Crystal record: CuSnO3 (Pca21)

CuSnO3 was modelled from CdSnO3 (Pca21; itself made from In2O3 by substitution) by replacing Cd by Cu.

PBEsol: plane-wave DFT (VASP), gave the structure
MACE-MPA-0: machine-learned potential, relaxed for itself

Computing times, on virtual CPUs of a shared server
Method | k-points | One run
PBEsol (VASP) | 6×4×6 | 2.9 min on 12 CPUs
MACE-MPA-0 | n/a | under 1 s on 1 CPU
One run is the wall time to compute the 20-atom cell from scratch, at fixed geometry with those k-points, plus any analysis of its bands, orbitals and charges, which differs between methods.

The density of states is a broadened average over interpolated bands, and can be 20% or more from the value at the Fermi level itself.

data_CuSnO3
_symmetry_space_group_name_H-M 'Pca21'
_symmetry_Int_Tables_number 29
_cell_length_a 5.132
_cell_length_b 8.051
_cell_length_c 5.249
_cell_angle_alpha 90
_cell_angle_beta 90
_cell_angle_gamma 90
loop_
_atom_site_label
_atom_site_fract_x
_atom_site_fract_y
_atom_site_fract_z
O1 0.8506 0.061 0.1221
O2 0.3226 0.6189 0.3642
O3 0.2937 0.2759 0.2539
Cu1 0.0116 0.3863 0.0396
Sn1 0.9943 0.1592 0.4702

Method | Formation energy (eV/atom) | Volume per atom (Å³) | Bulk modulus (GPa) | Density of states within 0.4 eV of E_F (states/eV per atom)
PBEsol | −1.190 | 10.84 | n/a | 0.35
MACE-MPA-0 | −1.241 | 11.29 | 131 | n/a

It has no band gap in PBEsol, and the states at the Fermi level are mainly Cu d and O p.

At 0 K, MACE-MPA-0 finds no imaginary vibration in a supercell of 80 atoms.